Relaxed structures: TiSi3O8

In TiSi3O8, one Si atom in 9 (site 2 of 3) was replaced by B or C. All runs used one cell of 36 atoms, in which the atoms and the lattice relaxed.

B substituting for Si (site 2 of 3) in TiSi3O8 (P3), 1 in 9, spin-polarized, relaxed in r2SCAN:
{"group": "R3", "cell": {"a": 8.809, "c": 26.421}, "sites": [["B", "3a", 0, 0, 0.6455], ["O", "3a", 0, 0, 0.2464], ["O", "3a", 0, 0, 0.5907], ["O", "3a", 0, 0, 0.9216], ["O", "9b", 0.0278, 0.6908, 0.4108], ["O", "9b", 0.0791, 0.8817, 0.1643], ["O", "9b", 0.0806, 0.8831, 0.8393], ["O", "9b", 0.0807, 0.8833, 0.5085], ["O", "9b", 0.1742, 0.1291, 0.6625], ["O", "9b", 0.1769, 0.6965, 0.9934], ["O", "9b", 0.1897, 0.7158, 0.6688], ["Si", "3a", 0, 0, 0.1859], ["Si", "3a", 0, 0, 0.3072], ["Si", "3a", 0, 0, 0.5303], ["Si", "3a", 0, 0, 0.8611], ["Si", "3a", 0, 0, 0.9824], ["Si", "9b", 0.016, 0.6715, 0.3498], ["Ti", "9b", 0.0083, 0.6738, 0.4789]]}

B substituting for Si (site 2 of 3) in TiSi3O8 (P3), 1 in 9, spin-polarized, relaxed in PBEsol:
{"group": "R3", "cell": {"a": 8.867, "c": 26.454}, "sites": [["B", "3a", 0, 0, 0.6877], ["O", "3a", 0, 0, 0.0868], ["O", "3a", 0, 0, 0.4119], ["O", "3a", 0, 0, 0.7426], ["O", "9b", 0.004, 0.6435, 0.2555], ["O", "9b", 0.027, 0.8422, 0.0064], ["O", "9b", 0.0421, 0.8695, 0.6707], ["O", "9b", 0.0467, 0.8551, 0.3312], ["O", "9b", 0.1967, 0.1186, 0.8251], ["O", "9b", 0.1967, 0.1199, 0.1691], ["O", "9b", 0.1969, 0.1186, 0.4943], ["Si", "3a", 0, 0, 0.0258], ["Si", "3a", 0, 0, 0.1475], ["Si", "3a", 0, 0, 0.3509], ["Si", "3a", 0, 0, 0.4725], ["Si", "3a", 0, 0, 0.8032], ["Si", "9b", 0.0046, 0.6831, 0.6502], ["Ti", "9b", 0.001, 0.6598, 0.1877]]}

B substituting for Si (site 2 of 3) in TiSi3O8 (P3), 1 in 9, spin-polarized, relaxed in r2SCAN+D3(BJ):
{"group": "R3", "cell": {"a": 8.728, "c": 26.399}, "sites": [["B", "3a", 0, 0, 0.6455], ["O", "3a", 0, 0, 0.2461], ["O", "3a", 0, 0, 0.5907], ["O", "3a", 0, 0, 0.9219], ["O", "9b", 0.0296, 0.6929, 0.4108], ["O", "9b", 0.0834, 0.8839, 0.1639], ["O", "9b", 0.0849, 0.8853, 0.8395], ["O", "9b", 0.0853, 0.8857, 0.5087], ["O", "9b", 0.1776, 0.1248, 0.6625], ["O", "9b", 0.1799, 0.7034, 0.9931], ["O", "9b", 0.1935, 0.723, 0.6692], ["Si", "3a", 0, 0, 0.1856], ["Si", "3a", 0, 0, 0.3068], ["Si", "3a", 0, 0, 0.5304], ["Si", "3a", 0, 0, 0.8614], ["Si", "3a", 0, 0, 0.9827], ["Si", "9b", 0.0165, 0.6718, 0.3499], ["Ti", "9b", 0.009, 0.6743, 0.4789]]}

C substituting for Si (site 2 of 3) in TiSi3O8 (P3), 1 in 9, relaxed in r2SCAN:
36
Lattice="7.3952 -4.2501 0.0038 -7.4499 -4.345 0.0191 -2.438 4.3044 -8.5109" pbc="T T T"
O -1.582 -3.593 -8.355
O -3.713 0.451 -8.347
O -6.32 0.82 -8.157
Si -2.625 1.636 -8.164
O -0.401 -1.26 -8.102
C -5 -2.897 -7.874
O 1.339 0.624 -7.933
O -5.417 -1.576 -7.791
Si -0.342 -2.816 -7.687
O -4.267 -3.211 -6.742
O -2.501 1.988 -6.596
O -0.482 -2.997 -6.093
Si -4.62 -2.98 -5.162
Si -2.325 1.518 -5.076
O -1.429 0.172 -4.959
O -6.2 -3.063 -4.861
Si 0.009 -2.946 -4.564
O -4.062 -1.582 -4.564
O -3.87 -4.181 -4.384
O 3.637 -2.984 -4.36
O 0.743 -1.537 -4.255
O -1.612 -5.929 -4.195
O 1.042 -4.142 -4.214
Ti 0.133 0.136 -4.051
Ti 2.733 -4.375 -3.678
O -1.274 -3.116 -3.581
Ti -2.405 -4.506 -3.409
O -0.066 0.451 -2.284
O 2.869 -4.431 -1.853
O -2.873 -4.795 -1.695
Si -0.375 0.238 -0.716
O -1.753 -7.401 -0.463
O -0.68 -1.325 -0.411
Si 2.496 -4.185 -0.297
O 1.255 -3.14 -0.22
Si -2.729 -4.502 -0.12

C substituting for Si (site 2 of 3) in TiSi3O8 (P3), 1 in 9, relaxed in PBEsol:
36
Lattice="7.4446 -4.2782 -0.0047 -7.4952 -4.3659 0.0084 -2.457 4.3112 -8.5513" pbc="T T T"
O -1.574 -3.628 -8.377
O -3.722 0.435 -8.414
O -6.343 0.801 -8.251
O -0.37 -1.288 -8.186
Si -2.62 1.61 -8.211
O 1.354 0.62 -7.993
C -5.026 -2.925 -7.928
O -5.44 -1.6 -7.865
Si -0.302 -2.846 -7.757
O -4.321 -3.235 -6.773
O -2.482 1.929 -6.633
O -0.403 -3.004 -6.153
Si -4.699 -3.005 -5.19
Si -2.357 1.498 -5.09
O -6.286 -3.107 -4.891
O -1.463 0.151 -4.898
Si 0.007 -2.961 -4.596
O -4.154 -1.596 -4.585
O -3.937 -4.205 -4.403
O 3.625 -3.022 -4.426
O -1.665 -5.961 -4.246
O 1.028 -4.164 -4.199
O 0.725 -1.548 -4.234
Ti 0.117 0.121 -4.027
Ti 2.73 -4.402 -3.712
O -1.328 -3.138 -3.676
Ti -2.445 -4.53 -3.472
O -0.041 0.458 -2.262
O 2.911 -4.438 -1.896
O -2.852 -4.822 -1.745
Si -0.353 0.241 -0.687
O -1.736 -7.448 -0.458
O -0.654 -1.332 -0.39
Si 2.536 -4.204 -0.331
O 1.278 -3.169 -0.251
Si -2.721 -4.531 -0.162

C substituting for Si (site 2 of 3) in TiSi3O8 (P3), 1 in 9, relaxed in r2SCAN+D3(BJ):
36
Lattice="7.3126 -4.217 0.025 -7.3623 -4.3035 0.0281 -2.4194 4.2985 -8.4568" pbc="T T T"
O -1.575 -3.594 -8.344
O -3.669 0.426 -8.232
Si -2.637 1.665 -8.086
O -0.488 -1.233 -7.982
O -6.257 0.864 -8.018
C -4.956 -2.865 -7.8
O 1.331 0.568 -7.818
O -5.427 -1.565 -7.706
Si -0.404 -2.794 -7.592
O -4.16 -3.144 -6.703
O -2.564 2.102 -6.536
O -0.617 -3.018 -6.009
Si -4.493 -2.908 -5.122
O -1.392 0.231 -5.054
Si -2.288 1.58 -5.046
O -6.071 -2.956 -4.813
Si 0.012 -2.911 -4.53
O -3.909 -1.518 -4.533
O -3.765 -4.119 -4.344
O 0.769 -1.494 -4.346
O 1.068 -4.094 -4.219
O 3.644 -2.9 -4.217
O -1.513 -5.836 -4.129
Ti 0.147 0.169 -4.105
Ti 2.735 -4.318 -3.611
O -1.194 -3.045 -3.446
Ti -2.334 -4.437 -3.323
O -0.119 0.414 -2.34
O 2.805 -4.43 -1.788
O -2.881 -4.743 -1.639
Si -0.414 0.205 -0.773
O -1.766 -7.334 -0.475
O -0.748 -1.349 -0.46
Si 2.442 -4.174 -0.232
Si -2.721 -4.477 -0.062
O 1.249 -3.078 -0.149
